Computed properties of K2BaPb2Te4 (C2/m)

K2BaPb2Te4 was modelled from Cs2BaSn2Te4 (C2/m) by replacing Sn by Pb, then replacing Cs by K.

Structure relaxed by PBEsol in the program VASP. Also run on that structure: the hybrid HSE06 (VASP) and r2SCAN (GPAW). Relaxed separately: the machine-learned potential PET-OMat-S.

Computing times, on virtual CPUs of a shared Intel Xeon server
Method | k-points | One run
PBEsol (VASP) | 6×3×6 | not given
r2SCAN (GPAW) | 6×3×6 | 35 min on 8 CPUs
HSE06 (VASP) | 3×2×3 | not given
PET-OMat-S | n/a | under 1 s on 1 CPU
One run is the wall time to compute the 9-atom cell from scratch, at fixed geometry with those k-points, plus any analysis of its bands, orbitals and charges, which differs between methods.

Spin-orbit coupling is left out of the properties listed below, though the crystal holds Pb and Te.

The crystal is monoclinic (C2/m). Its primitive cell in POSCAR format:
K2BaPb2Te4
1.0
0 4.5399 0
9.0588 0 0.1118
-4.433 -2.2699 -8.4088
Pb Te K Ba
2 4 2 1
Direct
0.3003 0.9468 0.6005
0.6997 0.0532 0.3995
0.2023 0.28 0.4045
0.7977 0.72 0.5955
0.4608 0.239 0.9215
0.5392 0.761 0.0785
0.1136 0.5477 0.2271
0.8864 0.4523 0.7729
0 0 0

Property | Method and value
Band gap (eV) | PBEsol gives 0.68, HSE06 gives 1.17, r2SCAN gives 0.94
Formation energy (eV/atom) | PBEsol gives −0.850, PET-OMat-S gives −0.894
Volume per atom (Å³) | PBEsol gives 38.17, PET-OMat-S gives 41.64
Bulk modulus (GPa) | PET-OMat-S gives 13

In PBEsol the gap is direct; the valence edge is mainly Te p.

At 0 K, PET-OMat-S finds no imaginary vibration in a supercell of 18 atoms.